Relaxed structures: AlInGa4As6

In AlInGa4As6, one As atom in 18 (site 3 of 4) was replaced by Si, Ge or Sn. All runs used one cell of 36 atoms, in which the atoms and the lattice relaxed.

Si substituting for As (site 3 of 4) in AlInGa4As6 (Cm), 1 in 18, relaxed in PBEsol:
36
Lattice="-6.0594 6.0677 2.883 -6.0594 -6.0677 2.883 -0.0102 0 11.5102" pbc="T T T"
Ga -6.043 -4.015 2.878
Al -6.06 0 2.892
In -2.015 0 2.883
Ga -6.043 4.015 2.878
As -6.067 -2.024 4.329
As -6.067 2.024 4.329
Ga -4.04 -2.054 5.758
Ga -8.062 -1.958 5.79
Ga -8.062 1.958 5.79
Ga -4.04 2.054 5.758
As -12.026 0 7.122
Si -8.205 0 7.121
As -3.964 0 7.119
As -0.1 0 7.126
As -4.065 -4.049 7.22
As -4.065 4.049 7.22
As -8.074 -3.927 7.253
As -8.074 3.927 7.253
Ga -6.072 -4.038 8.649
In -6.135 0 8.586
Al -2.033 0 8.635
Ga -6.072 4.038 8.649
Al -10.078 0 8.652
As -6.06 -2.11 10.138
As -2.029 -2.013 10.086
As -2.029 2.013 10.086
As -6.06 2.11 10.138
Ga -8.09 -2.056 11.515
Ga -4.043 -2.017 11.509
Ga -4.043 2.017 11.509
Ga -8.09 2.056 11.515
As -7.998 0 12.872
As -4.142 0 12.88
As -4.023 -3.93 13.014
As -4.023 3.93 13.014
In -10.103 0 14.405

Ge substituting for As (site 3 of 4) in AlInGa4As6 (Cm), 1 in 18, relaxed in PBEsol:
36
Lattice="-6.0641 6.0728 2.8862 -6.0641 -6.0728 2.8862 -0.0113 0 11.5209" pbc="T T T"
Ga -6.045 -4.02 2.878
Al -6.064 0 2.892
In -2.02 0 2.885
Ga -6.045 4.02 2.878
As -6.066 -2.028 4.327
As -6.066 2.028 4.327
Ga -4.044 -2.058 5.763
Ga -8.064 -1.982 5.78
Ga -8.064 1.982 5.78
Ga -4.044 2.058 5.763
As -12.039 0 7.129
Ge -8.227 0 7.133
As -3.962 0 7.122
As -0.099 0 7.134
As -4.071 -4.047 7.234
As -4.071 4.047 7.234
As -8.08 -3.934 7.263
As -8.08 3.934 7.263
In -6.121 0 8.606
Al -2.033 0 8.643
Ga -6.079 -4.04 8.662
Al -10.109 0 8.682
Ga -6.079 4.04 8.662
As -2.032 -2.014 10.096
As -2.032 2.014 10.096
As -6.067 -2.113 10.151
As -6.067 2.113 10.151
Ga -8.097 -2.058 11.53
Ga -4.048 -2.019 11.519
Ga -4.048 2.019 11.519
Ga -8.097 2.058 11.53
As -8.004 0 12.884
As -4.147 0 12.89
As -4.028 -3.933 13.02
As -4.028 3.933 13.02
In -10.109 0 14.417

Sn substituting for As (site 3 of 4) in AlInGa4As6 (Cm), 1 in 18, relaxed in PBEsol:
36
Lattice="-6.0982 6.0777 2.9048 -6.0982 -6.0777 2.9048 -0.0105 0 11.5968" pbc="T T T"
In -2.065 0 2.904
As -6.073 -2.041 4.326
As -6.073 2.041 4.326
Ga -8.099 -2.079 5.718
Ga -8.099 2.079 5.718
Ga -4.07 -2.066 5.803
Ga -4.07 2.066 5.803
As -12.145 0 7.185
Sn -8.267 0 7.214
As -3.939 0 7.159
As -0.087 0 7.179
As -4.113 -4.032 7.314
As -8.126 -3.939 7.32
As -8.126 3.939 7.32
As -4.113 4.032 7.314
Ga -6.123 -4.029 8.738
In -6.036 0 8.727
Al -2.02 0 8.694
Ga -6.123 4.029 8.738
Al -10.293 0 8.827
As -6.101 -2.121 10.247
As -2.041 -2.012 10.163
As -2.041 2.012 10.163
As -6.101 2.121 10.247
Ga -8.146 -2.058 11.615
Ga -4.073 -2.02 11.59
Ga -4.073 2.02 11.59
Ga -8.146 2.058 11.615
As -8.047 0 12.969
As -4.18 0 12.971
As -4.054 -3.936 13.08
As -4.054 3.936 13.08
Ga -6.081 -4.036 14.479
In -10.156 0 14.493
Al -6.112 0 14.492
Ga -6.081 4.036 14.479
